Computed properties of ScNbInC (P63mc)

The starting structure is that of Ti2AlC (P6_3/mmc), with Ti replaced by equal parts of Sc and Nb and Al replaced by In in one ordered arrangement.

The DFT code relaxed the cell in PBE, with the DFT code's soft PAW datasets, plane waves to 420 eV, Gaussian smearing of 0.1 eV. A copy was also relaxed with the machine-learned potential SevenNet-0.

Computing times, on virtual CPUs of a shared Intel Xeon (Granite Rapids) server
Method | k-points | One run
PBE | 13×13×3 | 74 s on 1 CPU
r2SCAN | 13×13×3 | 40 s on 1 CPU
SevenNet-0 | n/a | under 1 s on 1 CPU
One run is the wall time to compute the 8-atom cell from scratch, at fixed geometry with those k-points, plus any analysis of its bands, orbitals and charges, which differs between methods.

The density of states is a broadened average over interpolated bands, and can be 20% or more from the value at the Fermi level itself. The formation energy's elemental references include diamond-cubic C.

data_ScNbInC
_symmetry_space_group_name_H-M 'P63mc'
_symmetry_Int_Tables_number 186
_cell_length_a 3.249
_cell_length_b 3.249
_cell_length_c 14.859
_cell_angle_alpha 90
_cell_angle_beta 90
_cell_angle_gamma 120
loop_
_atom_site_label
_atom_site_fract_x
_atom_site_fract_y
_atom_site_fract_z
C1 0 0 0.0049
Sc1 0.3333 0.6667 0.4183
Nb1 0.3333 0.6667 0.0808
In1 0.6667 0.3333 0.246

At 0 K, PBE finds no imaginary vibration at the zone centre.

Property | PBE | SevenNet-0
Formation energy (eV/atom) | −0.589 | −0.602
Volume per atom (Å³) | 16.98 | 17.01
Bulk modulus (GPa) | 119 | 121
Density of states at E_F (states/eV per atom) | 0.35 | n/a
Shear modulus (GPa) | 86 | 39
Debye temperature from elasticity (K) | 467 | 321
Highest phonon at Γ (cm⁻¹) | 567 | 523

It has no band gap in PBE, and the states at the Fermi level are mainly Nb d and Sc d.